Relaxed structures: BiTlF6

A uniaxial stress strained BiTlF6 along [001]. Positive strain is tensile. The atoms and the rest of the lattice relaxed, so that the only stress is the imposed one.

BiTlF6 (Fm-3m), unstable to distortion according to a learned potential, relaxed in HSE06 (VASP):
{"group": "Fm-3m", "cell": {"a": 8.832}, "sites": [["Bi", "4b", 0, 0, 0.5], ["F", "24e", 0, 0, 0.2451], ["Tl", "4a", 0, 0, 0]]}

BiTlF6 (Fm-3m), unstable to distortion according to a learned potential, relaxed in PBEsol (GPAW):
{"group": "Fm-3m", "cell": {"a": 8.81}, "sites": [["Bi", "4b", 0, 0, 0.5], ["F", "24e", 0, 0, 0.246], ["Tl", "4a", 0, 0, 0]]}

BiTlF6 (Fm-3m), unstable to distortion according to a learned potential, relaxed in r2SCAN (VASP):
{"group": "Fm-3m", "cell": {"a": 8.838}, "sites": [["Bi", "4b", 0, 0, 0.5], ["F", "24e", 0, 0, 0.2456], ["Tl", "4a", 0, 0, 0]]}

BiTlF6 (Fm-3m), -2.4% uniaxial strain along [001], relaxed in HSE06 (VASP):
{"group": "I4/mmm", "cell": {"a": 6.261, "c": 8.62}, "sites": [["Bi", "2b", 0, 0, 0.5], ["F", "4e", 0, 0, 0.2446], ["F", "8h", 0.2455, 0.2455, 0], ["Tl", "2a", 0, 0, 0]]}

BiTlF6 (Fm-3m), -2.4% uniaxial strain along [001], relaxed in PBEsol (GPAW):
{"group": "I4/mmm", "cell": {"a": 6.245, "c": 8.599}, "sites": [["Bi", "2b", 0, 0, 0.5], ["F", "4e", 0, 0, 0.2453], ["F", "8h", 0.2464, 0.2464, 0], ["Tl", "2a", 0, 0, 0]]}

BiTlF6 (Fm-3m), -2.4% uniaxial strain along [001], relaxed in r2SCAN (VASP):
{"group": "I4/mmm", "cell": {"a": 6.265, "c": 8.626}, "sites": [["Bi", "2b", 0, 0, 0.5], ["F", "4e", 0, 0, 0.245], ["F", "8h", 0.2459, 0.2459, 0], ["Tl", "2a", 0, 0, 0]]}

BiTlF6 (Fm-3m), -1.2% uniaxial strain along [001], relaxed in HSE06 (VASP):
{"group": "I4/mmm", "cell": {"a": 6.255, "c": 8.726}, "sites": [["Bi", "2b", 0, 0, 0.5], ["F", "4e", 0, 0, 0.2448], ["F", "8h", 0.2453, 0.2453, 0], ["Tl", "2a", 0, 0, 0]]}

BiTlF6 (Fm-3m), -1.2% uniaxial strain along [001], relaxed in PBEsol (GPAW):
{"group": "I4/mmm", "cell": {"a": 6.237, "c": 8.704}, "sites": [["Bi", "2b", 0, 0, 0.5], ["F", "4e", 0, 0, 0.2456], ["F", "8h", 0.2462, 0.2462, 0], ["Tl", "2a", 0, 0, 0]]}

BiTlF6 (Fm-3m), -1.2% uniaxial strain along [001], relaxed in r2SCAN (VASP):
{"group": "I4/mmm", "cell": {"a": 6.257, "c": 8.732}, "sites": [["Bi", "2b", 0, 0, 0.5], ["F", "4e", 0, 0, 0.2453], ["F", "8h", 0.2457, 0.2457, 0], ["Tl", "2a", 0, 0, 0]]}

BiTlF6 (Fm-3m), +1.2% uniaxial strain along [001], relaxed in HSE06 (VASP):
{"group": "I4/mmm", "cell": {"a": 6.24, "c": 8.938}, "sites": [["Bi", "2b", 0, 0, 0.5], ["F", "4e", 0, 0, 0.2454], ["F", "8h", 0.2449, 0.2449, 0], ["Tl", "2a", 0, 0, 0]]}

BiTlF6 (Fm-3m), +1.2% uniaxial strain along [001], relaxed in PBEsol (GPAW):
{"group": "I4/mmm", "cell": {"a": 6.222, "c": 8.916}, "sites": [["Bi", "2b", 0, 0, 0.5], ["F", "4e", 0, 0, 0.2464], ["F", "8h", 0.2458, 0.2458, 0], ["Tl", "2a", 0, 0, 0]]}

BiTlF6 (Fm-3m), +1.2% uniaxial strain along [001], relaxed in r2SCAN (VASP):
{"group": "I4/mmm", "cell": {"a": 6.242, "c": 8.944}, "sites": [["Bi", "2b", 0, 0, 0.5], ["F", "4e", 0, 0, 0.2459], ["F", "8h", 0.2454, 0.2454, 0], ["Tl", "2a", 0, 0, 0]]}

BiTlF6 (Fm-3m), +2.4% uniaxial strain along [001], relaxed in HSE06 (VASP):
{"group": "I4/mmm", "cell": {"a": 6.231, "c": 9.044}, "sites": [["Bi", "2b", 0, 0, 0.5], ["F", "4e", 0, 0, 0.2458], ["F", "8h", 0.2447, 0.2447, 0], ["Tl", "2a", 0, 0, 0]]}

BiTlF6 (Fm-3m), +2.4% uniaxial strain along [001], relaxed in PBEsol (GPAW):
{"group": "I4/mmm", "cell": {"a": 6.216, "c": 9.021}, "sites": [["Bi", "2b", 0, 0, 0.5], ["F", "4e", 0, 0, 0.2469], ["F", "8h", 0.2456, 0.2456, 0], ["Tl", "2a", 0, 0, 0]]}

BiTlF6 (Fm-3m), +2.4% uniaxial strain along [001], relaxed in r2SCAN (VASP):
{"group": "I4/mmm", "cell": {"a": 6.236, "c": 9.05}, "sites": [["Bi", "2b", 0, 0, 0.5], ["F", "4e", 0, 0, 0.2463], ["F", "8h", 0.2452, 0.2452, 0], ["Tl", "2a", 0, 0, 0]]}

BiTlF6 (Fm-3m), +2.4% uniaxial strain along [001], other dimensions held, relaxed in HSE06 (VASP):
{"group": "I4/mmm", "cell": {"a": 6.245, "c": 9.044}, "sites": [["Bi", "2b", 0, 0, 0.5], ["F", "4e", 0, 0, 0.2457], ["F", "8h", 0.2447, 0.2447, 0], ["Tl", "2a", 0, 0, 0]]}

BiTlF6 (Fm-3m), +2.4% uniaxial strain along [001], other dimensions held, relaxed in PBEsol (GPAW):
{"group": "I4/mmm", "cell": {"a": 6.23, "c": 9.021}, "sites": [["Bi", "2b", 0, 0, 0.5], ["F", "4e", 0, 0, 0.2469], ["F", "8h", 0.2456, 0.2456, 0], ["Tl", "2a", 0, 0, 0]]}

BiTlF6 (Fm-3m), +2.4% uniaxial strain along [001], other dimensions held, relaxed in r2SCAN (VASP):
{"group": "I4/mmm", "cell": {"a": 6.249, "c": 9.05}, "sites": [["Bi", "2b", 0, 0, 0.5], ["F", "4e", 0, 0, 0.2463], ["F", "8h", 0.2452, 0.2452, 0], ["Tl", "2a", 0, 0, 0]]}
